Crystal record: LaLu5WO12 (P1)

This crystal was derived from Y6WO12 (R-3) by replacing 83.3% of the Y by Lu in an ordered pattern, then replacing Y by La.

Method
Structure relaxed by r2SCAN in our DFT code. Also run on that structure: the hybrid HSE06 (our DFT code). Relaxed separately: PBEsol (our DFT code).

Computing times, on virtual CPUs of a shared AMD EPYC server
Method | k-points | One run
r2SCAN (our DFT code) | 4×4×4 | 2.6 min on 2 CPUs
PBEsol (our DFT code) | 4×4×4 | 2.4 min on 1 CPU
TASK (VASP) | 4×4×4 | not given
HSE06 (our DFT code) | 2×2×2 | 82 s on 1 CPU
HSE12+SOC (our DFT code) | 2×2×2 | 3.9 min on 4 CPUs
One run is the wall time to compute the 19-atom cell from scratch, at fixed geometry with those k-points, plus any analysis of its bands, orbitals and charges, which differs between methods.

Spin-orbit coupling is left out of the properties listed below, though the crystal holds W.

Structure
The crystal is triclinic (P1). Its primitive cell in POSCAR format:
LaLu5WO12
1.0
4.9145 2.7939 3.1332
-4.8571 2.7999 3.0376
0.0339 -5.5942 3.0855
O Lu La W
12 5 1 1
Direct
0.571 0.8212 0.4088
0.4419 0.1748 0.5934
0.8083 0.4205 0.5629
0.176 0.6133 0.4281
0.4231 0.5832 0.8295
0.5887 0.4282 0.1731
0.0948 0.292 0.9965
0.923 0.6931 0.0273
0.2933 0.9637 0.0903
0.7124 0.0388 0.9114
0.9355 0.0506 0.2916
0.038 0.9173 0.7074
0.3236 0.6151 0.148
0.6778 0.3962 0.8545
0.606 0.1434 0.3127
0.3981 0.8566 0.6793
0.8545 0.6887 0.3796
0.1351 0.3096 0.6079
0.9988 0.9936 0.9976

Properties
Method | Band gap (eV) | Formation energy (eV/atom) | Volume per atom (Å³) | Mean static permittivity
r2SCAN | 3.17 | −3.571 | 13.31 | 24.3
HSE06 | 4.37 | n/a | n/a | n/a
PBEsol | 2.79 | −3.346 | 13.13 | 24.6

In r2SCAN the gap is indirect; the valence edge is mainly O p; the conduction edge is mainly W d and O p.

Stability
At 0 K, r2SCAN finds no imaginary vibration at the zone centre.